Relaxed structures: TiMoS3Te

In TiMoS3Te, every Ti atom was replaced by Sn or Hf. Each began in the structure of TiMoS3Te, and the atoms and the lattice relaxed within its symmetry.

TiMoS3Te (P3m1), spin-polarized, relaxed in r2SCAN+rVV10:
{"group": "P3m1", "cell": {"a": 3.35, "c": 12.525}, "sites": [["Mo", "1c", "2/3", "1/3", 0.7303], ["S", "1a", 0, 0, 0.615], ["S", "1c", "2/3", "1/3", 0.1381], ["S", "1c", "2/3", "1/3", 0.3761], ["Te", "1a", 0, 0, 0.8826], ["Ti", "1a", 0, 0, 0.258]]}

TiMoS3Te (P3m1), spin-polarized, relaxed in rVV10:
{"group": "P3m1", "cell": {"a": 3.394, "c": 12.503}, "sites": [["Mo", "1c", "2/3", "1/3", 0.7295], ["S", "1a", 0, 0, 0.613], ["S", "1c", "2/3", "1/3", 0.1368], ["S", "1c", "2/3", "1/3", 0.3773], ["Te", "1a", 0, 0, 0.8852], ["Ti", "1a", 0, 0, 0.2582]]}

SnMoS3Te (P3m1), unstable to distortion according to a learned potential, relaxed in r2SCAN+rVV10:
{"group": "P3m1", "cell": {"a": 3.474, "c": 12.616}, "sites": [["Mo", "1c", "2/3", "1/3", 0.7302], ["S", "1a", 0, 0, 0.6175], ["S", "1c", "2/3", "1/3", 0.1299], ["S", "1c", "2/3", "1/3", 0.3864], ["Sn", "1a", 0, 0, 0.2591], ["Te", "1a", 0, 0, 0.8769]]}

SnMoS3Te (P3m1), unstable to distortion according to a learned potential, relaxed in rVV10:
{"group": "P3m1", "cell": {"a": 3.541, "c": 12.507}, "sites": [["Mo", "1c", "2/3", "1/3", 0.7297], ["S", "1a", 0, 0, 0.616], ["S", "1c", "2/3", "1/3", 0.1255], ["S", "1c", "2/3", "1/3", 0.3897], ["Sn", "1a", 0, 0, 0.2587], ["Te", "1a", 0, 0, 0.8804]]}

HfMoS3Te (P3m1), relaxed in r2SCAN+rVV10:
{"group": "P3m1", "cell": {"a": 3.445, "c": 12.676}, "sites": [["Hf", "1a", 0, 0, 0.2584], ["Mo", "1c", "2/3", "1/3", 0.7305], ["S", "1a", 0, 0, 0.6186], ["S", "1c", "2/3", "1/3", 0.1331], ["S", "1c", "2/3", "1/3", 0.3816], ["Te", "1a", 0, 0, 0.8777]]}

HfMoS3Te (P3m1), relaxed in rVV10:
{"group": "P3m1", "cell": {"a": 3.491, "c": 12.646}, "sites": [["Hf", "1a", 0, 0, 0.2586], ["Mo", "1c", "2/3", "1/3", 0.7297], ["S", "1a", 0, 0, 0.6165], ["S", "1c", "2/3", "1/3", 0.1314], ["S", "1c", "2/3", "1/3", 0.3833], ["Te", "1a", 0, 0, 0.8804]]}

HfMoS3Te (P3m1), held on the lattice of TiMoS3Te, relaxed in r2SCAN+rVV10:
{"group": "P3m1", "cell": {"a": 3.35, "c": 12.524}, "sites": [["Hf", "1a", 0, 0, 0.2585], ["Mo", "1c", "2/3", "1/3", 0.7301], ["S", "1a", 0, 0, 0.6148], ["S", "1c", "2/3", "1/3", 0.1299], ["S", "1c", "2/3", "1/3", 0.385], ["Te", "1a", 0, 0, 0.8817]]}

HfMoS3Te (P3m1), held on the lattice of TiMoS3Te, relaxed in rVV10:
{"group": "P3m1", "cell": {"a": 3.394, "c": 12.503}, "sites": [["Hf", "1a", 0, 0, 0.2588], ["Mo", "1c", "2/3", "1/3", 0.7292], ["S", "1a", 0, 0, 0.6127], ["S", "1c", "2/3", "1/3", 0.1285], ["S", "1c", "2/3", "1/3", 0.3867], ["Te", "1a", 0, 0, 0.8841]]}
